Relaxed structures: Mg2TiSn

In Mg2TiSn, one Mg atom in 16 was replaced by Cd, In or Pb. All runs used one cell of 32 atoms, in which the atoms and the lattice relaxed.

Mg2TiSn (P4/mmm), relaxed in PBEsol:
{"group": "P4/mmm", "cell": {"a": 4.197, "c": 4.402}, "sites": [["Mg", "2e", 0, 0.5, 0.5], ["Sn", "1c", 0.5, 0.5, 0], ["Ti", "1a", 0, 0, 0]]}

Mg2TiSn (P4/mmm), relaxed in r2SCAN+rVV10:
{"group": "P4/mmm", "cell": {"a": 4.216, "c": 4.404}, "sites": [["Mg", "2e", 0, 0.5, 0.5], ["Sn", "1c", 0.5, 0.5, 0], ["Ti", "1a", 0, 0, 0]]}

Mg2TiSn (P4/mmm), relaxed in HSE06:
{"group": "P4/mmm", "cell": {"a": 4.215, "c": 4.42}, "sites": [["Mg", "2e", 0, 0.5, 0.5], ["Sn", "1c", 0.5, 0.5, 0], ["Ti", "1a", 0, 0, 0]]}

Mg2TiSn (P4/mmm), relaxed in HSE12:
{"group": "P4/mmm", "cell": {"a": 4.208, "c": 4.41}, "sites": [["Mg", "2e", 0, 0.5, 0.5], ["Sn", "1c", 0.5, 0.5, 0], ["Ti", "1a", 0, 0, 0]]}

Cd substituting for Mg in Mg2TiSn (P4/mmm), 1 in 16, relaxed in r2SCAN:
{"group": "Fmmm", "cell": {"a": 8.847, "b": 16.866, "c": 16.932}, "sites": [["Cd", "4a", 0, 0, 0], ["Mg", "4b", 0, 0, 0.5], ["Mg", "8c", 0, 0.25, 0.25], ["Mg", "8h", 0, 0.2494, 0.5], ["Mg", "8i", 0, 0, 0.2495], ["Mg", "16m", 0, 0.1241, 0.1243], ["Mg", "16m", 0, 0.1253, 0.3749], ["Sn", "16j", 0.25, 0.25, 0.1244], ["Sn", "16n", 0.2462, 0, 0.3734], ["Ti", "16k", 0.25, 0.1252, 0.25], ["Ti", "16o", 0.2488, 0.124, 0]]}

Cd substituting for Mg in Mg2TiSn (P4/mmm), 1 in 16, relaxed in PBEsol:
{"group": "Fmmm", "cell": {"a": 8.817, "b": 16.742, "c": 16.799}, "sites": [["Cd", "4a", 0, 0, 0], ["Mg", "4b", 0, 0, 0.5], ["Mg", "8c", 0, 0.25, 0.25], ["Mg", "8h", 0, 0.2494, 0.5], ["Mg", "8i", 0, 0, 0.2495], ["Mg", "16m", 0, 0.124, 0.1242], ["Mg", "16m", 0, 0.1253, 0.3749], ["Sn", "16j", 0.25, 0.25, 0.1244], ["Sn", "16n", 0.2467, 0, 0.3735], ["Ti", "16k", 0.25, 0.1253, 0.25], ["Ti", "16o", 0.2485, 0.1238, 0]]}

Cd substituting for Mg in Mg2TiSn (P4/mmm), 1 in 16, relaxed in r2SCAN+rVV10:
{"group": "Fmmm", "cell": {"a": 8.822, "b": 16.815, "c": 16.878}, "sites": [["Cd", "4a", 0, 0, 0], ["Mg", "4b", 0, 0, 0.5], ["Mg", "8c", 0, 0.25, 0.25], ["Mg", "8h", 0, 0.2494, 0.5], ["Mg", "8i", 0, 0, 0.2495], ["Mg", "16m", 0, 0.1241, 0.1243], ["Mg", "16m", 0, 0.1253, 0.375], ["Sn", "16j", 0.25, 0.25, 0.1244], ["Sn", "16n", 0.2463, 0, 0.3735], ["Ti", "16k", 0.25, 0.1252, 0.25], ["Ti", "16o", 0.2487, 0.124, 0]]}

Cd substituting for Mg in Mg2TiSn (P4/mmm), 1 in 16, relaxed in HSE06:
{"group": "Fmmm", "cell": {"a": 8.853, "b": 16.826, "c": 16.872}, "sites": [["Cd", "4a", 0, 0, 0], ["Mg", "4b", 0, 0, 0.5], ["Mg", "8c", 0, 0.25, 0.25], ["Mg", "8h", 0, 0.2496, 0.5], ["Mg", "8i", 0, 0, 0.2494], ["Mg", "16m", 0, 0.1243, 0.1245], ["Mg", "16m", 0, 0.1253, 0.375], ["Sn", "16j", 0.25, 0.25, 0.1245], ["Sn", "16n", 0.2467, 0, 0.3735], ["Ti", "16k", 0.25, 0.1251, 0.25], ["Ti", "16o", 0.2493, 0.1243, 0]]}

Cd substituting for Mg in Mg2TiSn (P4/mmm), 1 in 16, relaxed in HSE12:
{"group": "Fmmm", "cell": {"a": 8.834, "b": 16.803, "c": 16.844}, "sites": [["Cd", "4b", 0, 0, 0.5], ["Mg", "4a", 0, 0, 0], ["Mg", "8c", 0, 0.25, 0.25], ["Mg", "8h", 0, 0.2495, 0], ["Mg", "8i", 0, 0, 0.2506], ["Mg", "16m", 0, 0.1243, 0.3755], ["Mg", "16m", 0, 0.1253, 0.125], ["Sn", "16j", 0.25, 0.25, 0.1245], ["Sn", "16n", 0.2469, 0, 0.1264], ["Ti", "16k", 0.25, 0.1251, 0.25], ["Ti", "16o", 0.2493, 0.1243, 0.5]]}

In substituting for Mg in Mg2TiSn (P4/mmm), 1 in 16, relaxed in r2SCAN:
{"group": "Fmmm", "cell": {"a": 8.821, "b": 16.877, "c": 17.028}, "sites": [["In", "4b", 0, 0, 0.5], ["Mg", "4a", 0, 0, 0], ["Mg", "8c", 0, 0.25, 0.25], ["Mg", "8h", 0, 0.2487, 0], ["Mg", "8i", 0, 0, 0.2511], ["Mg", "16m", 0, 0.1255, 0.374], ["Mg", "16m", 0, 0.1255, 0.125], ["Sn", "16j", 0.25, 0.25, 0.1241], ["Sn", "16n", 0.2443, 0, 0.1282], ["Ti", "16k", 0.25, 0.1254, 0.25], ["Ti", "16o", 0.2448, 0.1221, 0.5]]}

In substituting for Mg in Mg2TiSn (P4/mmm), 1 in 16, relaxed in PBEsol:
{"group": "Fmmm", "cell": {"a": 8.793, "b": 16.754, "c": 16.9}, "sites": [["In", "4b", 0, 0, 0.5], ["Mg", "4a", 0, 0, 0], ["Mg", "8c", 0, 0.25, 0.25], ["Mg", "8h", 0, 0.2488, 0], ["Mg", "8i", 0, 0, 0.2511], ["Mg", "16m", 0, 0.1254, 0.374], ["Mg", "16m", 0, 0.1255, 0.1251], ["Sn", "16j", 0.25, 0.25, 0.1239], ["Sn", "16n", 0.2446, 0, 0.1283], ["Ti", "16k", 0.25, 0.1252, 0.25], ["Ti", "16o", 0.2445, 0.1215, 0.5]]}

In substituting for Mg in Mg2TiSn (P4/mmm), 1 in 16, relaxed in r2SCAN+rVV10:
{"group": "Fmmm", "cell": {"a": 8.795, "b": 16.825, "c": 16.975}, "sites": [["In", "4a", 0, 0, 0], ["Mg", "4b", 0, 0, 0.5], ["Mg", "8c", 0, 0.25, 0.25], ["Mg", "8h", 0, 0.2487, 0.5], ["Mg", "8i", 0, 0, 0.2489], ["Mg", "16m", 0, 0.1255, 0.126], ["Mg", "16m", 0, 0.1255, 0.375], ["Sn", "16j", 0.25, 0.25, 0.1241], ["Sn", "16n", 0.2443, 0, 0.3718], ["Ti", "16k", 0.25, 0.1254, 0.25], ["Ti", "16o", 0.2447, 0.1222, 0]]}

In substituting for Mg in Mg2TiSn (P4/mmm), 1 in 16, relaxed in HSE06:
{"group": "Fmmm", "cell": {"a": 8.83, "b": 16.828, "c": 16.965}, "sites": [["In", "4b", 0, 0, 0.5], ["Mg", "4a", 0, 0, 0], ["Mg", "8c", 0, 0.25, 0.25], ["Mg", "8h", 0, 0.2488, 0], ["Mg", "8i", 0, 0, 0.2511], ["Mg", "16m", 0, 0.1255, 0.1251], ["Mg", "16m", 0, 0.1256, 0.3738], ["Sn", "16j", 0.25, 0.25, 0.1242], ["Sn", "16n", 0.245, 0, 0.1281], ["Ti", "16k", 0.25, 0.1254, 0.25], ["Ti", "16o", 0.2453, 0.1227, 0.5]]}

In substituting for Mg in Mg2TiSn (P4/mmm), 1 in 16, relaxed in HSE12:
{"group": "Fmmm", "cell": {"a": 8.819, "b": 16.81, "c": 16.92}, "sites": [["In", "4b", 0, 0, 0.5], ["Mg", "4a", 0, 0, 0], ["Mg", "8c", 0, 0.25, 0.25], ["Mg", "8h", 0, 0.2487, 0], ["Mg", "8i", 0, 0, 0.2511], ["Mg", "16m", 0, 0.1255, 0.1251], ["Mg", "16m", 0, 0.1257, 0.3738], ["Sn", "16j", 0.25, 0.25, 0.1243], ["Sn", "16n", 0.2452, 0, 0.1281], ["Ti", "16k", 0.25, 0.1254, 0.25], ["Ti", "16o", 0.2453, 0.1228, 0.5]]}

Pb substituting for Mg in Mg2TiSn (P4/mmm), 1 in 16, relaxed in r2SCAN:
{"group": "Fmmm", "cell": {"a": 8.834, "b": 16.885, "c": 17.146}, "sites": [["Mg", "4b", 0, 0, 0.5], ["Mg", "8c", 0, 0.25, 0.25], ["Mg", "8h", 0, 0.2489, 0.5], ["Mg", "8i", 0, 0, 0.2478], ["Mg", "16m", 0, 0.126, 0.3747], ["Mg", "16m", 0, 0.1267, 0.1275], ["Pb", "4a", 0, 0, 0], ["Sn", "16j", 0.25, 0.25, 0.1237], ["Sn", "16n", 0.2402, 0, 0.3693], ["Ti", "16k", 0.25, 0.1255, 0.25], ["Ti", "16o", 0.2436, 0.1205, 0]]}

Pb substituting for Mg in Mg2TiSn (P4/mmm), 1 in 16, relaxed in PBEsol:
{"group": "Fmmm", "cell": {"a": 8.807, "b": 16.761, "c": 17.018}, "sites": [["Mg", "4b", 0, 0, 0.5], ["Mg", "8c", 0, 0.25, 0.25], ["Mg", "8h", 0, 0.249, 0.5], ["Mg", "8i", 0, 0, 0.2479], ["Mg", "16m", 0, 0.126, 0.3747], ["Mg", "16m", 0, 0.1265, 0.1276], ["Pb", "4a", 0, 0, 0], ["Sn", "16j", 0.25, 0.25, 0.1235], ["Sn", "16n", 0.2406, 0, 0.3694], ["Ti", "16k", 0.25, 0.1256, 0.25], ["Ti", "16o", 0.2435, 0.1201, 0]]}

Pb substituting for Mg in Mg2TiSn (P4/mmm), 1 in 16, relaxed in r2SCAN+rVV10:
{"group": "Fmmm", "cell": {"a": 8.805, "b": 16.83, "c": 17.093}, "sites": [["Mg", "4b", 0, 0, 0.5], ["Mg", "8c", 0, 0.25, 0.25], ["Mg", "8h", 0, 0.2488, 0.5], ["Mg", "8i", 0, 0, 0.2478], ["Mg", "16m", 0, 0.126, 0.3748], ["Mg", "16m", 0, 0.1266, 0.1275], ["Pb", "4a", 0, 0, 0], ["Sn", "16j", 0.25, 0.25, 0.1237], ["Sn", "16n", 0.2403, 0, 0.3694], ["Ti", "16k", 0.25, 0.1255, 0.25], ["Ti", "16o", 0.2437, 0.1207, 0]]}

Pb substituting for Mg in Mg2TiSn (P4/mmm), 1 in 16, relaxed in HSE06:
{"group": "Fmmm", "cell": {"a": 8.839, "b": 16.839, "c": 17.073}, "sites": [["Mg", "4a", 0, 0, 0], ["Mg", "8c", 0, 0.25, 0.25], ["Mg", "8h", 0, 0.2489, 0], ["Mg", "8i", 0, 0, 0.2522], ["Mg", "16m", 0, 0.1259, 0.1253], ["Mg", "16m", 0, 0.1267, 0.3723], ["Pb", "4b", 0, 0, 0.5], ["Sn", "16j", 0.25, 0.25, 0.1238], ["Sn", "16n", 0.2413, 0, 0.1305], ["Ti", "16k", 0.25, 0.1257, 0.25], ["Ti", "16o", 0.244, 0.1217, 0.5]]}

Pb substituting for Mg in Mg2TiSn (P4/mmm), 1 in 16, relaxed in HSE12:
{"group": "Fmmm", "cell": {"a": 8.837, "b": 16.849, "c": 17.003}, "sites": [["Mg", "4b", 0, 0, 0.5], ["Mg", "8c", 0, 0.25, 0.25], ["Mg", "8h", 0, 0.2487, 0.5], ["Mg", "8i", 0, 0, 0.2476], ["Mg", "16m", 0, 0.1258, 0.3745], ["Mg", "16m", 0, 0.1268, 0.1276], ["Pb", "4a", 0, 0, 0], ["Sn", "16j", 0.25, 0.25, 0.124], ["Sn", "16n", 0.2415, 0, 0.3695], ["Ti", "16k", 0.25, 0.1259, 0.25], ["Ti", "16o", 0.2441, 0.1221, 0]]}
